Magnetic moments of EuPt4In2Al2 (P63/mmc)

The starting structure is that of DyPt4In4 (P63/mmc), with Dy replaced by Eu, and the In on one of its sites replaced by Al.

VASP relaxed the atoms and the lattice in PBE+U, with PBE PAW potentials (Al, In_d, Eu, Pt), a 520 eV cutoff, Gaussian smearing of 0.1 eV, U = 6 eV on Eu f and 7×7×1 k-points along the computed cell's own vectors. The spins are collinear and spin–orbit coupling is left out, so no moment has an orbital part. An atom's moment is the part within a sphere round it, so the atoms' moments needn't add up to the cell's. In a test, a search of spin orders like the one below ended with antiparallel spins for three in four known antiferromagnets, and with parallel ones for seven in eight ferromagnets.

Computing times, on virtual CPUs of a shared Intel Xeon server
Method | k-points | Work | Runs | Total CPU time
PBE+U (VASP) | 7×7×1 | 1 cell of 18 atoms, relaxed | 4 | 5.1 h
A total includes any relaxation, mostly from another method's geometry, and further runs for band edges, spin states, other properties or references, whose cells and meshes can differ.

The PBE+U formation energy is against the pure elements, each relaxed by the same method, and has no fitted corrections. In a test on known compounds, such values lay typically 0.05 eV per atom from measured enthalpies, and over 0.18 in one case of ten. It doesn't show whether the crystal is stable against other compounds.

The crystal is hexagonal (P63/mmc). Its 18-atom cell in fractional coordinates:
a, b, c = 4.343, 4.343, 22.195 Å; α, β, γ = 90°, 90°, 120°
Al 0 0 0.8624
Al 0 0 0.1376
Al 0 0 0.3624
Al 0 0 0.6376
In 0.6667 0.3333 0.4634
In 0.3333 0.6667 0.5366
In 0.3333 0.6667 0.9634
In 0.6667 0.3333 0.0366
Eu 0.6667 0.3333 0.75
Eu 0.3333 0.6667 0.25
Pt 0.6667 0.3333 0.9052
Pt 0.3333 0.6667 0.0948
Pt 0.3333 0.6667 0.4052
Pt 0.6667 0.3333 0.5948
Pt 0.6667 0.3333 0.3374
Pt 0.3333 0.6667 0.6626
Pt 0.3333 0.6667 0.8374
Pt 0.6667 0.3333 0.1626

Spin moments in μB, in the same order of atoms:
PBE+U: 0.00 0.00 0.00 0.00 0.00 0.00 0.00 0.00 6.69 6.69 0.01 0.01 0.01 0.01 0.00 0.00 0.00 0.00

Property | Method and value
Net spin moment of the 18-atom cell | PBE+U gives 14.29 μB
Formation energy | PBE+U gives −0.710 eV/atom
Volume | PBE+U gives 20.14 Å³ per atom

In PBE+U the state given has parallel spins, and no gap or one of under 0.1 eV. Its spins started with sizes of 7 μB on Eu. The crystal was first relaxed from a start with parallel spins, and one other pattern of signs was then tried at that geometry. The first state is the one given. The other had antiparallel spins that cancel, and lay within 1 meV per atom of Eu of it, above or below. So small a difference leaves the true order open. The relaxation kept the symmetry of the atoms and their starting spins. Any distortions of under 0.02 Å were then averaged out.